Relaxed structures: Nb2MoZn

In Nb2MoZn, one Nb atom in 16 was replaced by Ti or Hf. All runs used one cell of 32 atoms, in which the atoms and the lattice relaxed.

Ti substituting for Nb in Nb2MoZn (P4/mmm), 1 in 16, relaxed in r2SCAN:
{"group": "I4mm", "cell": {"a": 9.266, "c": 12.177}, "sites": [["Mo", "8d", 0, 0.2495, 0.0002], ["Mo", "8d", 0, 0.2503, 0.5003], ["Nb", "2a", 0, 0, 0.3785], ["Nb", "2a", 0, 0, 0.6233], ["Nb", "2a", 0, 0, 0.8779], ["Nb", "4b", 0, 0.5, 0.1245], ["Nb", "4b", 0, 0.5, 0.3756], ["Nb", "8c", 0.2493, 0.2493, 0.1235], ["Nb", "8c", 0.25, 0.25, 0.3766], ["Ti", "2a", 0, 0, 0.1217], ["Zn", "8d", 0, 0.2466, 0.2491], ["Zn", "8d", 0, 0.2492, 0.75]]}

Ti substituting for Nb in Nb2MoZn (P4/mmm), 1 in 16, relaxed in PBEsol:
{"group": "I4mm", "cell": {"a": 9.202, "c": 12.065}, "sites": [["Mo", "8d", 0, 0.2494, 0.0003], ["Mo", "8d", 0, 0.2503, 0.5002], ["Nb", "2a", 0, 0, 0.3782], ["Nb", "2a", 0, 0, 0.6236], ["Nb", "2a", 0, 0, 0.8776], ["Nb", "4b", 0, 0.5, 0.1247], ["Nb", "4b", 0, 0.5, 0.3755], ["Nb", "8c", 0.2494, 0.2494, 0.1237], ["Nb", "8c", 0.25, 0.25, 0.3763], ["Ti", "2a", 0, 0, 0.1218], ["Zn", "8d", 0, 0.2466, 0.249], ["Zn", "8d", 0, 0.2493, 0.75]]}

Hf substituting for Nb in Nb2MoZn (P4/mmm), 1 in 16, relaxed in r2SCAN:
{"group": "I4mm", "cell": {"a": 9.291, "c": 12.22}, "sites": [["Hf", "2a", 0, 0, 0.1269], ["Mo", "8d", 0, 0.2502, 0.5003], ["Mo", "8d", 0, 0.2517, 0.9984], ["Nb", "2a", 0, 0, 0.3787], ["Nb", "2a", 0, 0, 0.6232], ["Nb", "2a", 0, 0, 0.876], ["Nb", "4b", 0, 0.5, 0.1232], ["Nb", "4b", 0, 0.5, 0.3768], ["Nb", "8c", 0.2496, 0.2496, 0.3763], ["Nb", "8c", 0.2499, 0.2499, 0.1229], ["Zn", "8d", 0, 0.2501, 0.7497], ["Zn", "8d", 0, 0.253, 0.2512]]}

Hf substituting for Nb in Nb2MoZn (P4/mmm), 1 in 16, relaxed in PBEsol:
{"group": "I4mm", "cell": {"a": 9.226, "c": 12.106}, "sites": [["Hf", "2a", 0, 0, 0.127], ["Mo", "8d", 0, 0.2502, 0.5003], ["Mo", "8d", 0, 0.2517, 0.9985], ["Nb", "2a", 0, 0, 0.3783], ["Nb", "2a", 0, 0, 0.6234], ["Nb", "2a", 0, 0, 0.8759], ["Nb", "4b", 0, 0.5, 0.1234], ["Nb", "4b", 0, 0.5, 0.3766], ["Nb", "8c", 0.2496, 0.2496, 0.376], ["Nb", "8c", 0.2499, 0.2499, 0.1231], ["Zn", "8d", 0, 0.2501, 0.7497], ["Zn", "8d", 0, 0.253, 0.2513]]}
